Relaxed structures: Co2PtPd

In Co2PtPd, the spins of the Co atoms were started parallel, alternating in sign from one plane of Co to the next, or absent. The atoms, the lattice and the sizes of the moments relaxed in each state.

Co2PtPd (P4/mmm), spins ferromagnetic, relaxed in PBEsol (VASP):
{"group": "P4/mmm", "cell": {"a": 2.645, "c": 14.636}, "sites": [["Co", "1a", 0, 0, 0], ["Co", "1b", 0, 0, 0.5], ["Co", "2g", 0, 0, 0.2497], ["Pd", "2h", 0.5, 0.5, 0.1242], ["Pt", "2h", 0.5, 0.5, 0.3742]]}

Co2PtPd (started in P4/mmm), spins alternating (100) planes, relaxed in PBEsol (VASP):
{"group": "Pmmm", "cell": {"a": 2.652, "b": 2.67, "c": 14.391}, "sites": [["Co", "1a", 0, 0, 0], ["Co", "1c", 0, 0, 0.5], ["Co", "2q", 0, 0, 0.2496], ["Pd", "2t", 0.5, 0.5, 0.1242], ["Pt", "2t", 0.5, 0.5, 0.3742]]}

Co2PtPd (P4/mmm), no spin, relaxed in PBEsol (VASP):
{"group": "P4/mmm", "cell": {"a": 2.639, "c": 14.268}, "sites": [["Co", "1a", 0, 0, 0], ["Co", "1b", 0, 0, 0.5], ["Co", "2g", 0, 0, 0.2496], ["Pd", "2h", 0.5, 0.5, 0.1241], ["Pt", "2h", 0.5, 0.5, 0.3741]]}
